LaFePtSi2 (I-4m2)

The starting structure is that of LaIr2Si2 (I4/mmm), with Ir replaced by equal parts of Fe and Pt in one ordered arrangement.

How was it computed?
The geometry is from PBE (VASP, 450 eV cutoff) under symmetry constraints. Values from the machine-learned potential MACE-MPA-0 follow a separate relaxation.

Computing times, on virtual CPUs of a shared server
Method | k-points | One run
PBE (VASP) | 9×9×9 | 3.3 min on 1 CPU
MACE-MPA-0 | n/a | under 1 s on 1 CPU
One run is the wall time to compute the 5-atom cell from scratch, at fixed geometry with those k-points, plus any analysis of its bands, orbitals and charges, which differs between methods.

The density of states is a broadened average over interpolated bands, and can be 20% or more from the value at the Fermi level itself. The properties listed below are for a state with no moment on Fe.

What does the calculation predict?
Property | Method and value
Formation energy (eV/atom) | PBE gives −0.840, MACE-MPA-0 gives −0.853
Volume per atom (Å³) | PBE gives 17.23, MACE-MPA-0 gives 17.37
Bulk modulus (GPa) | MACE-MPA-0 gives 112
Density of states at E_F (states/eV per atom) | PBE gives 0.56

It has no band gap in PBE.

What is known of its stability?
At 0 K, MACE-MPA-0 finds no imaginary vibration in a supercell of 40 atoms.

Where are the atoms?
The crystal is tetragonal (I-4m2). Its primitive cell in POSCAR format:
LaFePtSi2
1.0
0 -4.0883 0
-4.0883 0 0
2.0442 -2.0442 -5.1545
Si Fe La Pt
2 1 1 1
Direct
0.6278 0.3722 0.7445
0.3722 0.6278 0.2555
0.75 0.75 0.5
0 0 0
0.25 0.25 0.5